Relaxed structures: HfO2

The amount of Pb in HfO2 was varied, by putting it in place of one Hf atom in cells of 48, 24 and 12 atoms. In each cell the atoms and the lattice relaxed.

HfO2 (Pca21), relaxed in revTPSS (VASP):
{"group": "Pca2_1", "cell": {"a": 5.236, "b": 5.021, "c": 5.044}, "sites": [["Hf", "4a", 0.0335, 0.2317, 0.9977], ["O", "4a", 0.1293, 0.4251, 0.3656], ["O", "4a", 0.2363, 0.958, 0.748]]}

Pb substituting for Hf in HfO2 (Pca21), 6.25% Pb, relaxed in r2SCAN (our DFT code):
48
Lattice="5.2707 -5.0413 5.078 -5.2668 -5.0435 -5.0842 5.2613 -5.0476 -5.0745" pbc="T T T"
Hf 2.454 -8.917 -7.632
O 1.242 -10.313 -6.367
O 3.844 -9.89 -6.347
O 1.972 -7.883 -5.829
O -0.722 -7.149 -5.806
Hf 2.809 -11.271 -5.076
Hf -2.487 -6.216 -5.073
Hf 2.813 -6.197 -5.077
Pb 0.171 -8.874 -5.041
O 1.438 -10.304 -3.772
O 4.054 -9.897 -3.81
O -3.866 -5.236 -3.811
O 1.405 -5.248 -3.813
O -1.237 -4.84 -3.814
O 4.044 -4.848 -3.819
O 5.969 -12.957 -3.261
O 3.339 -12.265 -3.255
O 5.971 -7.915 -3.252
O -1.924 -7.217 -3.263
O 3.343 -7.228 -3.272
O 0.722 -7.902 -3.123
Hf 5.106 -11.258 -2.561
Hf 2.488 -8.915 -2.519
Hf 7.718 -8.906 -2.533
Hf -0.188 -6.194 -2.526
Hf 5.083 -6.222 -2.539
Hf 2.453 -3.873 -2.542
O 1.224 -10.29 -1.259
O 6.485 -10.267 -1.28
O 3.858 -9.902 -1.269
O 9.123 -9.889 -1.276
O 1.196 -5.235 -1.266
O 3.785 -4.916 -1.311
O 1.95 -7.939 -0.689
O 7.202 -7.922 -0.703
O -0.701 -7.204 -0.702
O 4.563 -7.231 -0.72
O 1.936 -2.877 -0.714
O -0.691 -2.165 -0.71
Hf 0.173 -8.907 -0.014
Hf 5.436 -8.915 -0.003
Hf 2.792 -6.235 0
Hf 0.173 -3.863 0.001
O 1.418 -5.232 1.264
O 4.024 -4.877 1.275
O 5.963 -7.928 1.828
O 3.345 -7.208 1.83
Hf 5.108 -6.237 2.552

Pb substituting for Hf in HfO2 (Pca21), 6.25% Pb, relaxed in PBEsol (our DFT code):
48
Lattice="5.2528 -5.0298 5.0605 -5.2475 -5.0305 -5.0666 5.2458 -5.036 -5.0593" pbc="T T T"
Hf 2.446 -8.898 -7.615
O 1.254 -10.298 -6.349
O 3.845 -9.859 -6.326
O 1.977 -7.87 -5.813
O -0.713 -7.113 -5.783
Hf 2.805 -11.241 -5.067
Hf -2.477 -6.197 -5.06
Hf 2.807 -6.178 -5.067
Pb 0.172 -8.852 -5.029
O 1.43 -10.289 -3.755
O 4.035 -9.866 -3.798
O -3.862 -5.229 -3.796
O 1.393 -5.243 -3.8
O -1.24 -4.821 -3.8
O 4.024 -4.83 -3.804
O 5.947 -12.932 -3.25
O 3.328 -7.204 -3.259
O 3.325 -12.229 -3.242
O 5.949 -7.903 -3.241
O -1.92 -7.192 -3.249
O 0.716 -7.891 -3.097
Hf 5.089 -11.228 -2.561
Hf 2.481 -8.896 -2.515
Hf 7.692 -8.888 -2.531
Hf -0.189 -6.174 -2.523
Hf 5.065 -6.206 -2.538
Hf 2.444 -3.866 -2.542
O 1.228 -10.272 -1.253
O 6.473 -10.247 -1.277
O 3.855 -9.874 -1.264
O 9.102 -9.86 -1.271
O 1.204 -5.23 -1.26
O 3.782 -4.898 -1.304
O 1.951 -7.931 -0.681
O 7.183 -7.911 -0.698
O -0.692 -7.178 -0.696
O 4.553 -7.208 -0.716
O 1.935 -2.877 -0.711
O -0.685 -2.152 -0.702
Hf 0.175 -8.887 -0.021
Hf 5.421 -8.896 -0.011
Hf 2.785 -6.22 -0.006
Hf 0.176 -3.857 -0.006
O 1.406 -5.224 1.261
O 3.999 -4.865 1.277
O 5.938 -7.919 1.826
O 3.33 -7.184 1.827
Hf 5.09 -6.223 2.539

Pb substituting for Hf in HfO2 (Pca21), 6.25% Pb, relaxed in HSE06 (our DFT code):
48
Lattice="5.2706 -5.0413 5.0798 -5.2679 -5.0464 -5.0876 5.2566 -5.0492 -5.0731" pbc="T T T"
Hf 2.449 -8.915 -7.624
O 1.22 -10.296 -6.356
O 3.83 -9.903 -6.343
O 1.954 -7.88 -5.835
O -0.732 -7.179 -5.814
Hf 2.804 -11.278 -5.066
Hf -2.487 -6.223 -5.067
Hf 2.81 -6.203 -5.072
Pb 0.173 -8.875 -5.035
O 1.44 -10.298 -3.769
O 4.055 -9.909 -3.805
O -3.861 -5.232 -3.807
O 1.406 -5.242 -3.81
O 4.044 -4.858 -3.818
O -1.234 -4.849 -3.811
O 5.975 -12.953 -3.271
O 3.345 -12.277 -3.263
O 5.974 -7.91 -3.259
O -1.919 -7.224 -3.27
O 3.348 -7.238 -3.281
O 0.727 -7.899 -3.148
Hf 5.102 -11.264 -2.551
Hf 2.485 -8.916 -2.512
Hf 7.713 -8.906 -2.526
Hf -0.189 -6.2 -2.52
Hf 5.077 -6.224 -2.53
Hf 2.45 -3.874 -2.534
O 1.218 -10.285 -1.256
O 6.477 -10.263 -1.274
O 3.851 -9.918 -1.265
O 9.114 -9.899 -1.276
O 1.187 -5.226 -1.263
O 3.776 -4.926 -1.311
O 1.939 -7.931 -0.702
O 7.189 -7.914 -0.713
O -0.709 -7.214 -0.713
O 4.551 -7.243 -0.729
O 1.926 -2.87 -0.722
O -0.699 -2.172 -0.722
Hf 0.174 -8.908 -0.007
Hf 5.434 -8.915 0.005
Hf 2.792 -6.237 0.004
Hf 0.171 -3.86 0.008
O 1.423 -5.226 1.268
O 4.036 -4.876 1.267
O 5.97 -7.92 1.819
O 3.352 -7.212 1.822
Hf 5.108 -6.235 2.557

Pb substituting for Hf in HfO2 (Pca21), 12.5% Pb, relaxed in r2SCAN (our DFT code):
24
Lattice="0.0058 5.0596 5.0986 0.0142 -5.048 5.0871 5.2874 -5.0582 0.0046" pbc="T T T"
O 4.067 -4.856 1.264
O 1.416 -0.2 1.273
O 3.36 -2.178 1.831
Hf 5.099 -6.217 2.562
Hf 2.49 -3.866 2.575
O 3.813 -4.92 3.79
O 1.249 -0.217 3.807
O 1.983 2.203 4.331
O 4.595 -7.228 4.391
O 1.973 -2.886 4.412
O 4.57 -2.118 4.36
Hf 2.817 -6.233 5.099
Hf 0.179 -3.866 5.081
Hf 2.819 -1.166 5.103
Pb 0.184 1.223 5.132
O 4.055 -4.883 6.367
O 1.454 -0.205 6.408
O 0.721 -2.877 6.925
O 3.383 -2.19 6.903
O 0.74 2.206 7.036
Hf 5.149 -6.234 7.634
Hf 2.483 -3.876 7.617
O 3.877 -4.858 8.896
O 1.215 -0.173 8.921

Pb substituting for Hf in HfO2 (Pca21), 12.5% Pb, relaxed in PBEsol (our DFT code):
24
Lattice="0.0018 5.0485 5.0836 0.0133 -5.0371 5.0724 5.2717 -5.0488 0.0022" pbc="T T T"
O 4.046 -4.838 1.261
O 1.399 -0.208 1.268
O 3.344 -2.167 1.827
Hf 5.079 -6.201 2.546
Hf 2.482 -3.86 2.563
O 3.81 -4.904 3.782
O 1.256 -0.228 3.793
O 4.558 -2.097 4.349
O 1.983 2.19 4.314
O 4.582 -7.206 4.38
O 1.971 -2.889 4.404
Hf 2.807 -6.219 5.077
Hf 0.179 -3.86 5.058
Hf 2.809 -1.16 5.081
Pb 0.18 1.22 5.113
O 4.029 -4.872 6.352
O 1.441 -0.212 6.394
O 0.71 -2.879 6.906
O 3.366 -2.18 6.882
O 0.729 2.194 7.03
Hf 5.13 -6.221 7.604
Hf 2.469 -3.873 7.586
O 3.872 -4.843 8.87
O 1.218 -0.18 8.896

Pb substituting for Hf in HfO2 (Pca21), 12.5% Pb, relaxed in HSE06 (our DFT code):
24
Lattice="0.0124 5.0605 5.0985 0.0179 -5.0455 5.0836 5.285 -5.0559 0.0083" pbc="T T T"
O 4.073 -4.863 1.267
O 1.427 -0.189 1.282
O 3.372 -2.182 1.825
Hf 5.099 -6.215 2.571
Hf 2.491 -3.863 2.581
O 3.806 -4.926 3.791
O 1.233 -0.194 3.82
O 1.974 2.213 4.329
O 4.588 -7.237 4.378
O 1.964 -2.871 4.395
O 4.566 -2.143 4.355
Hf 2.822 -6.233 5.104
Hf 0.186 -3.86 5.089
Hf 2.824 -1.169 5.114
Pb 0.194 1.227 5.139
O 4.075 -4.878 6.361
O 1.466 -0.194 6.412
O 0.738 -2.864 6.911
O 3.397 -2.192 6.898
O 0.757 2.217 7.008
Hf 5.153 -6.228 7.643
Hf 2.491 -3.868 7.626
O 3.873 -4.871 8.896
O 1.214 -0.161 8.926

Pb substituting for Hf in HfO2 (Pca21), 25% Pb, relaxed in r2SCAN (our DFT code):
12
Lattice="-0.0012 5.079 0.0131 0.037 0.0132 5.126 5.3373 -0.0013 0.0384" pbc="T T T"
Pb 0.182 1.238 0.043
Hf 2.825 3.892 0.049
O 4.1 0.171 1.286
O 1.475 4.864 1.355
O 3.436 2.865 1.836
O 0.758 2.218 1.956
Hf 2.523 1.193 2.588
Hf 5.172 3.916 2.614
O 3.821 0.105 3.8
O 1.221 4.899 3.869
O 2.062 2.22 4.396
O 4.642 2.956 4.429

Pb substituting for Hf in HfO2 (Pca21), 25% Pb, relaxed in PBEsol (our DFT code):
12
Lattice="-0.0048 5.0715 0.011 0.0253 0.011 5.1126 5.3109 -0.005 0.0263" pbc="T T T"
Pb 0.171 1.231 0.027
Hf 2.805 3.891 0.03
O 4.054 0.174 1.284
O 1.443 4.844 1.344
O 3.402 2.869 1.827
O 0.738 2.199 1.963
Hf 2.502 1.184 2.566
Hf 5.137 3.905 2.584
O 3.822 0.12 3.793
O 1.234 4.87 3.847
O 2.053 2.198 4.382
O 4.612 2.975 4.415

Pb substituting for Hf in HfO2 (Pca21), 25% Pb, relaxed in revTPSS (VASP):
12
Lattice="-0.0069 5.0824 0.0062 0.0136 0.0062 5.1237 5.3176 -0.0072 0.0142" pbc="T T T"
Pb 0.163 1.227 0.009
O 4.03 0.176 1.276
O 1.417 4.842 1.317
O 3.384 2.884 1.836
O 0.716 2.184 2
Hf 2.493 1.179 2.557
Hf 5.13 3.911 2.563
O 3.844 0.134 3.787
O 1.259 4.854 3.824
O 2.072 2.173 4.41
O 4.625 3.014 4.434
Hf 2.819 3.913 5.132
